Relaxed structures: Ta2Co3Al3

In Ta2Co3Al3, one Co atom in 12 (next to 6 Al, 2 Co and 4 Ta) was replaced by Mn or Fe. All runs used one cell of 32 atoms, in which the atoms and the lattice relaxed.

Ta2Co3Al3 (P-4m2), spin-polarized, relaxed in HSE06 (doubtful):
{"group": "P-4m2", "cell": {"a": 3.888, "c": 7.71}, "sites": [["Al", "1c", 0.5, 0.5, 0.5], ["Al", "2g", 0, 0.5, 0.242], ["Co", "1b", 0.5, 0.5, 0], ["Co", "2g", 0, 0.5, 0.7526], ["Ta", "1a", 0, 0, 0], ["Ta", "1d", 0, 0, 0.5]]}

Fe substituting for Co (next to 6 Al, 2 Co and 4 Ta) in Ta2Co3Al3 (P-4m2), 1 in 12, spin-polarized, relaxed in PBEsol (doubtful):
32
Lattice="0 7.4602 0 -7.4819 0 0 3.7409 3.7301 7.7386" pbc="T T T"
Co -5.611 1.873 0.019
Co -5.611 5.588 0.019
Al -3.697 1.883 1.878
Al -0.044 1.883 1.878
Co -5.611 3.73 1.943
Co -1.87 3.73 1.946
Al -3.697 5.577 1.878
Al -0.044 5.577 1.878
Fe -5.611 7.46 1.874
Co -1.87 7.46 1.933
Al -5.611 1.866 3.864
Ta -3.743 3.73 3.883
Ta 0.002 3.73 3.883
Al -5.611 5.594 3.864
Al -1.87 5.59 3.895
Ta -3.744 7.46 3.853
Ta 0.003 7.46 3.853
Al -1.87 9.33 3.895
Co -3.736 5.597 5.809
Co -0.005 5.597 5.809
Al -1.87 7.46 5.85
Co -3.736 9.323 5.809
Co -0.005 9.323 5.809
Al -1.87 3.73 5.88
Al 1.87 3.73 5.854
Al 1.87 7.46 5.851
Ta 0.029 3.73 7.737
Ta 3.712 3.73 7.737
Co 1.87 5.613 7.729
Ta -3.736 7.46 7.728
Ta -0.005 7.46 7.728
Co 1.87 9.308 7.729
